Crystal record: Mo3TaS6Se2 (P3m1)

Mo3TaS6Se2 was built from Mo3ReS6Se2 (P3m1; itself made from MoS2 by substitution) by replacing Re by Ta.

How was it computed?
GPAW relaxed the cell in PBE+D3(BJ), with GPAW's PBE PAW data sets, plane waves to 550 eV, Gaussian smearing of 0.1 eV, D3(BJ) dispersion.

Computing times, on virtual CPUs of a shared server
Method | k-points | One run
PBE+D3(BJ) (GPAW) | 11×11×1 | 1.9 min on 6 CPUs
r2SCAN (VASP) | 11×11×1 | not given
One run is the wall time to compute the 12-atom cell from scratch, at fixed geometry with those k-points, plus any analysis of its bands, orbitals and charges, which differs between methods.

The density of states is a broadened average over interpolated bands, and can be 20% or more from the value at the Fermi level itself. The formation energy's elemental references include the S8 molecule.

What does the calculation predict?
Property | PBE+D3(BJ)
Formation energy (eV/atom) | −0.965
Volume per atom (Å³) | 18.23
Density of states within 0.4 eV of E_F (states/eV per atom) | 0.18

It has no band gap in PBE+D3(BJ), and the states at the Fermi level are mainly Ta d and S p.

Where are the atoms?
data_Mo3TaS6Se2
_symmetry_space_group_name_H-M 'P3m1'
_symmetry_Int_Tables_number 156
_cell_length_a 3.22
_cell_length_b 3.22
_cell_length_c 24.356
_cell_angle_alpha 90
_cell_angle_beta 90
_cell_angle_gamma 120
loop_
_atom_site_label
_atom_site_fract_x
_atom_site_fract_y
_atom_site_fract_z
S1 0.6667 0.3333 0.3106
S2 0.3333 0.6667 0.0573
S3 0.6667 0.3333 0.8086
S4 0.3333 0.6667 0.6911
S5 0.6667 0.3333 0.9397
S6 0.3333 0.6667 0.5644
Se1 0.3333 0.6667 0.1899
Se2 0.6667 0.3333 0.4434
Mo1 0.6667 0.3333 0.1198
Mo2 0.3333 0.6667 0.3733
Mo3 0.6667 0.3333 0.6277
Ta1 0.3333 0.6667 0.8742